Relaxed structures: SnSe

Films of SnSe with (110) faces were cut to different thicknesses. Each has the bulk's composition, and bare surfaces. The in-plane lattice was held at the bulk's, and all atoms relaxed.

The (110) surface of SnSe (Fm-3m), 4.2 Å film, relaxed in PBEsol (VASP):
4
Lattice="4.2082 0 0 0 5.9513 0 0 0 15.1007" pbc="T T F"
Sn 2.104 2.976 6.505
Se 2.104 0 6.831
Se 0 2.976 8.269
Sn 0 0 8.595
